Relaxed structures: SiC

Biaxial strain was applied to SiC in the (0001) plane. Positive strain is tensile. The atoms and the rest of the lattice relaxed, so that the only stress is the imposed one.

SiC (P63mc), -0.75% biaxial strain in the (0001) plane, relaxed in PBE (GPAW):
{"group": "P6_3mc", "cell": {"a": 3.077, "c": 20.307}, "sites": [["C", "2a", 0, 0, 0.0937], ["C", "2b", "1/3", "2/3", 0.344], ["C", "2b", "1/3", "2/3", 0.7186], ["C", "2b", "1/3", "2/3", 0.9688], ["Si", "2a", 0, 0, 0.0002], ["Si", "2b", "1/3", "2/3", 0.2502], ["Si", "2b", "1/3", "2/3", 0.6251], ["Si", "2b", "1/3", "2/3", 0.8753]]}

SiC (P63mc), +0.75% biaxial strain in the (0001) plane, relaxed in PBE (GPAW):
{"group": "P6_3mc", "cell": {"a": 3.123, "c": 20.245}, "sites": [["C", "2a", 0, 0, 0.094], ["C", "2b", "1/3", "2/3", 0.3442], ["C", "2b", "1/3", "2/3", 0.7188], ["C", "2b", "1/3", "2/3", 0.969], ["Si", "2a", 0, 0, 0.5], ["Si", "2b", "1/3", "2/3", 0.25], ["Si", "2b", "1/3", "2/3", 0.6249], ["Si", "2b", "1/3", "2/3", 0.8751]]}
